Relaxed structures: Si5C4Ge

In Si5C4Ge, every Si atom was replaced by Sn or Pb. Each began in the structure of Si5C4Ge, and the atoms and the lattice relaxed within its symmetry.

Sn5C4Ge (R3m), relaxed in rev-vdW-DF2 (VASP):
{"group": "R3m", "cell": {"a": 3.694, "c": 46.77}, "sites": [["C", "3a", 0, 0, 0.2024], ["C", "3a", 0, 0, 0.5978], ["C", "3a", 0, 0, 0.8069], ["C", "3a", 0, 0, 0.993], ["Ge", "3a", 0, 0, 0.4022], ["Sn", "3a", 0, 0, 0.04], ["Sn", "3a", 0, 0, 0.2496], ["Sn", "3a", 0, 0, 0.4589], ["Sn", "3a", 0, 0, 0.6448], ["Sn", "3a", 0, 0, 0.8544]]}
